Relaxed structures: Mg2Hg2Se3S

In Mg2Hg2Se3S, every Mg atom was replaced by Zn or Cd. Each began in the structure of Mg2Hg2Se3S, and the atoms and the lattice relaxed within its symmetry.

Mg2Hg2Se3S (Pm), relaxed in LDA (SIESTA):
{"group": "Pm", "cell": {"a": 5.757, "b": 4.248, "c": 8.25, "beta": 90.34}, "sites": [["Hg", "1a", 0.9943, 0, 0.3478], ["Hg", "1b", 0.4662, 0.5, 0.6592], ["Mg", "1a", 0.0097, 0, 0.8498], ["Mg", "1b", 0.512, 0.5, 0.1403], ["S", "1a", 0.248, 0, 0.6109], ["Se", "1a", 0.2727, 0, 0.1031], ["Se", "1b", 0.7473, 0.5, 0.3979], ["Se", "1b", 0.7732, 0.5, 0.8909]]}

Zn2Hg2Se3S (Pm), relaxed in HSE06 (VASP):
{"group": "Pm", "cell": {"a": 5.878, "b": 4.143, "c": 8.299, "beta": 90.08}, "sites": [["Hg", "1a", 0.9892, 0, 0.3694], ["Hg", "1b", 0.5117, 0.5, 0.6395], ["S", "1a", 0.77, 0, 0.6382], ["Se", "1a", 0.7269, 0, 0.1081], ["Se", "1b", 0.2256, 0.5, 0.8866], ["Se", "1b", 0.2708, 0.5, 0.3676], ["Zn", "1a", 0.9906, 0, 0.8733], ["Zn", "1b", 0.4919, 0.5, 0.1173]]}

Zn2Hg2Se3S (Pm), relaxed in PBEsol (VASP):
{"group": "Pm", "cell": {"a": 5.832, "b": 4.105, "c": 8.227, "beta": 90.05}, "sites": [["Hg", "1a", 0.9885, 0, 0.3678], ["Hg", "1b", 0.5128, 0.5, 0.6416], ["S", "1a", 0.7723, 0, 0.6383], ["Se", "1a", 0.725, 0, 0.1063], ["Se", "1b", 0.2232, 0.5, 0.888], ["Se", "1b", 0.2733, 0.5, 0.3678], ["Zn", "1a", 0.9901, 0, 0.8733], ["Zn", "1b", 0.4914, 0.5, 0.1169]]}

Zn2Hg2Se3S (Pm), relaxed in r2SCAN (VASP):
{"group": "Pm", "cell": {"a": 5.87, "b": 4.124, "c": 8.285, "beta": 90.06}, "sites": [["Hg", "1a", 0.9876, 0, 0.3662], ["Hg", "1b", 0.5118, 0.5, 0.6425], ["S", "1a", 0.7738, 0, 0.6388], ["Se", "1a", 0.7243, 0, 0.1051], ["Se", "1b", 0.2231, 0.5, 0.8892], ["Se", "1b", 0.2742, 0.5, 0.3675], ["Zn", "1a", 0.9906, 0, 0.8731], ["Zn", "1b", 0.4912, 0.5, 0.1176]]}

Zn2Hg2Se3S (Pm), relaxed in LDA (SIESTA):
{"group": "Pm", "cell": {"a": 5.718, "b": 4.074, "c": 8.073, "beta": 90.1}, "sites": [["Hg", "1a", 0.0019, 0, 0.3559], ["Hg", "1b", 0.4754, 0.5, 0.6563], ["S", "1a", 0.228, 0, 0.6296], ["Se", "1a", 0.2808, 0, 0.1031], ["Se", "1b", 0.723, 0.5, 0.377], ["Se", "1b", 0.7847, 0.5, 0.8908], ["Zn", "1a", 0.016, 0, 0.8666], ["Zn", "1b", 0.5136, 0.5, 0.1207]]}

Cd2Hg2Se3S (Pm), relaxed in HSE06 (VASP):
{"group": "Pm", "cell": {"a": 6.095, "b": 4.318, "c": 8.626, "beta": 90.01}, "sites": [["Cd", "1a", 0.9919, 0, 0.8672], ["Cd", "1b", 0.493, 0.5, 0.1249], ["Hg", "1a", 0.9912, 0, 0.3813], ["Hg", "1b", 0.513, 0.5, 0.6263], ["S", "1a", 0.7475, 0, 0.6257], ["Se", "1a", 0.7464, 0, 0.1235], ["Se", "1b", 0.2454, 0.5, 0.8718], ["Se", "1b", 0.2483, 0.5, 0.3792]]}

Cd2Hg2Se3S (Pm), relaxed in PBEsol (VASP):
{"group": "Pm", "cell": {"a": 6.051, "b": 4.282, "c": 8.561, "beta": 90.01}, "sites": [["Cd", "1a", 0.991, 0, 0.8672], ["Cd", "1b", 0.4916, 0.5, 0.1246], ["Hg", "1a", 0.9911, 0, 0.3808], ["Hg", "1b", 0.5151, 0.5, 0.6271], ["S", "1a", 0.7485, 0, 0.6257], ["Se", "1a", 0.7454, 0, 0.1231], ["Se", "1b", 0.2443, 0.5, 0.8718], ["Se", "1b", 0.2496, 0.5, 0.3796]]}

Cd2Hg2Se3S (Pm), relaxed in r2SCAN (VASP):
{"group": "Pm", "cell": {"a": 6.093, "b": 4.32, "c": 8.625, "beta": 90.01}, "sites": [["Cd", "1a", 0.992, 0, 0.8671], ["Cd", "1b", 0.4923, 0.5, 0.125], ["Hg", "1a", 0.9909, 0, 0.3804], ["Hg", "1b", 0.5145, 0.5, 0.6272], ["S", "1a", 0.7483, 0, 0.6261], ["Se", "1a", 0.7452, 0, 0.1225], ["Se", "1b", 0.2443, 0.5, 0.8723], ["Se", "1b", 0.2491, 0.5, 0.3794]]}

Cd2Hg2Se3S (Pm), relaxed in LDA (SIESTA):
{"group": "Pm", "cell": {"a": 5.892, "b": 4.242, "c": 8.416, "beta": 90.02}, "sites": [["Cd", "1a", 0.0129, 0, 0.8602], ["Cd", "1b", 0.5138, 0.5, 0.1313], ["Hg", "1a", 0.0025, 0, 0.3694], ["Hg", "1b", 0.474, 0.5, 0.6391], ["S", "1a", 0.2515, 0, 0.6176], ["Se", "1a", 0.2592, 0, 0.1181], ["Se", "1b", 0.75, 0.5, 0.3891], ["Se", "1b", 0.7596, 0.5, 0.8753]]}

Cd2Hg2Se3S (Pm), held on the lattice of Mg2Hg2Se3S, relaxed in HSE06 (VASP):
{"group": "Pm", "cell": {"a": 5.992, "b": 4.257, "c": 8.443, "beta": 90.1}, "sites": [["Cd", "1a", 0.9926, 0, 0.8669], ["Cd", "1b", 0.4923, 0.5, 0.1256], ["Hg", "1a", 0.992, 0, 0.3801], ["Hg", "1b", 0.5163, 0.5, 0.6276], ["S", "1a", 0.7468, 0, 0.6251], ["Se", "1a", 0.7448, 0, 0.1226], ["Se", "1b", 0.2441, 0.5, 0.8717], ["Se", "1b", 0.2477, 0.5, 0.3803]]}

Cd2Hg2Se3S (Pm), held on the lattice of Mg2Hg2Se3S, relaxed in PBEsol (VASP):
{"group": "Pm", "cell": {"a": 5.964, "b": 4.246, "c": 8.399, "beta": 90.06}, "sites": [["Cd", "1a", 0.992, 0, 0.8664], ["Cd", "1b", 0.4913, 0.5, 0.1258], ["Hg", "1a", 0.9926, 0, 0.3787], ["Hg", "1b", 0.5188, 0.5, 0.6292], ["S", "1a", 0.7476, 0, 0.6246], ["Se", "1a", 0.7432, 0, 0.1218], ["Se", "1b", 0.2425, 0.5, 0.8721], ["Se", "1b", 0.2486, 0.5, 0.3814]]}

Cd2Hg2Se3S (Pm), held on the lattice of Mg2Hg2Se3S, relaxed in r2SCAN (VASP):
{"group": "Pm", "cell": {"a": 5.996, "b": 4.258, "c": 8.438, "beta": 90.09}, "sites": [["Cd", "1a", 0.9924, 0, 0.8653], ["Cd", "1b", 0.4903, 0.5, 0.1279], ["Hg", "1a", 0.9923, 0, 0.3756], ["Hg", "1b", 0.5194, 0.5, 0.6314], ["S", "1a", 0.7483, 0, 0.6234], ["Se", "1a", 0.7424, 0, 0.1199], ["Se", "1b", 0.2428, 0.5, 0.8734], ["Se", "1b", 0.2486, 0.5, 0.383]]}

Cd2Hg2Se3S (Pm), held on the lattice of Mg2Hg2Se3S, relaxed in LDA (SIESTA):
{"group": "Pm", "cell": {"a": 5.757, "b": 4.247, "c": 8.252, "beta": 90.34}, "sites": [["Cd", "1a", 0.0105, 0, 0.8415], ["Cd", "1b", 0.518, 0.5, 0.1519], ["Hg", "1a", 0.9891, 0, 0.3416], ["Hg", "1b", 0.4564, 0.5, 0.6617], ["S", "1a", 0.2545, 0, 0.6004], ["Se", "1a", 0.2707, 0, 0.1034], ["Se", "1b", 0.7585, 0.5, 0.4109], ["Se", "1b", 0.7656, 0.5, 0.8887]]}
